Relaxed structures: Ba2HfZrO6

In Ba2HfZrO6, one Zr atom in 4 was replaced by Fe or Ni. All runs used one cell of 40 atoms, in which the atoms and the lattice relaxed.

Ni substituting for Zr in Ba2HfZrO6 (P4/mmm), 1 in 4, relaxed in PBEsol (VASP):
{"group": "I4/mmm", "cell": {"a": 8.265, "c": 16.53}, "sites": [["Ba", "16m", 0.2441, 0.2441, 0.1233], ["Hf", "4d", 0, 0.5, 0.25], ["Hf", "4e", 0, 0, 0.2492], ["Ni", "2a", 0, 0, 0], ["O", "4e", 0, 0, 0.1182], ["O", "4e", 0, 0, 0.3726], ["O", "8g", 0, 0.5, 0.1251], ["O", "8i", 0, 0.2388, 0], ["O", "8j", 0, 0.2507, 0.5], ["O", "16n", 0, 0.2498, 0.2472], ["Zr", "2b", 0, 0, 0.5], ["Zr", "4c", 0, 0.5, 0]]}
